Relaxed structures: Ni3Sn4

Films of Ni3Sn4 with (001) faces were cut to different thicknesses. Each has the bulk's composition, and bare surfaces. The in-plane lattice was held at the bulk's, and all atoms relaxed.

The (001) surface of Ni3Sn4 (C2/m), 5.0 Å film, relaxed in r2SCAN (VASP):
7
Lattice="6.4236 -0.0013 0 -1.2822 3.8521 0 0 0 16.3597" pbc="T T F"
Sn 1.176 2.531 6.697
Ni 3.321 1.105 6.821
Sn 4.219 3.544 7.019
Ni 1.311 0.436 8.18
Sn 3.545 1.18 9.341
Ni 4.443 3.618 9.539
Sn 0.164 2.194 9.662

The (001) surface of Ni3Sn4 (C2/m), 10.0 Å film, relaxed in r2SCAN (VASP):
14
Lattice="6.4236 -0.0013 0 -1.2822 3.8521 0 0 0 21.3637" pbc="T T F"
Sn 1.207 2.541 6.621
Ni 3.353 1.116 6.738
Sn 4.236 3.55 7.126
Ni 1.314 0.437 8.138
Sn 3.56 1.185 9.191
Sn 0.244 2.221 9.692
Ni 4.434 3.615 9.831
Ni 4.641 1.545 11.532
Sn 2.407 2.941 11.672
Sn 0.373 0.124 12.173
Ni 2.619 0.872 13.226
Sn 4.838 1.61 14.238
Ni 0.58 0.193 14.625
Sn 1.444 2.62 14.743

The (001) surface of Ni3Sn4 (C2/m), 15.0 Å film, relaxed in r2SCAN (VASP):
21
Lattice="6.4236 -0.0013 0 -1.2822 3.8521 0 0 0 26.3677" pbc="T T F"
Sn 1.192 2.536 6.591
Ni 3.35 1.115 6.71
Sn 4.235 3.549 7.102
Ni 1.309 0.436 8.124
Sn 3.565 1.187 9.162
Sn 0.237 2.219 9.667
Ni 4.431 3.614 9.826
Ni 4.682 1.558 11.5
Sn 2.407 2.941 11.601
Sn 0.388 0.129 12.232
Ni 2.622 0.873 13.184
Sn 4.857 1.617 14.135
Sn 1.555 2.657 14.767
Ni 0.563 0.187 14.868
Ni -0.469 1.983 16.541
Sn 3.725 3.379 16.7
Sn 1.679 0.559 17.206
Ni 3.935 1.31 18.244
Sn -0.273 2.049 19.265
Ni 1.895 0.631 19.658
Sn 2.77 3.061 19.776
